Relaxed structures: InGaAl2N4

In InGaAl2N4, a fraction x of the N atoms was replaced by P. Every composition used one cell of 8 atoms with 4 of these sites, and the atoms and the lattice relaxed.

InGaAl2PN3 (Pm), relaxed in PBE (VASP):
{"group": "Pm", "cell": {"a": 6.01, "b": 3.409, "c": 6.424, "beta": 107.79}, "sites": [["Al", "1a", 0.9737, 0, 0.0337], ["Al", "1b", 0.5494, 0.5, 0.0272], ["Ga", "1a", 0.4602, 0, 0.3953], ["In", "1b", 0.9943, 0.5, 0.4845], ["N", "1a", 0.1292, 0, 0.3445], ["N", "1a", 0.6551, 0, 0.9744], ["N", "1b", 0.6014, 0.5, 0.3525], ["P", "1b", 0.1367, 0.5, 0.8878]]}

InGaAl2P3N (Pm), relaxed in PBE (VASP):
{"group": "Pm", "cell": {"a": 6.558, "b": 3.828, "c": 6.583, "beta": 109.77}, "sites": [["Al", "1a", 0.0447, 0, 0.0205], ["Al", "1b", 0.9962, 0.5, 0.498], ["Ga", "1a", 0.4843, 0, 0.4644], ["In", "1b", 0.4791, 0.5, 0.0194], ["N", "1a", 0.3574, 0, 0.1356], ["P", "1a", 0.8759, 0, 0.6294], ["P", "1b", 0.3703, 0.5, 0.6072], ["P", "1b", 0.8921, 0.5, 0.1255]]}
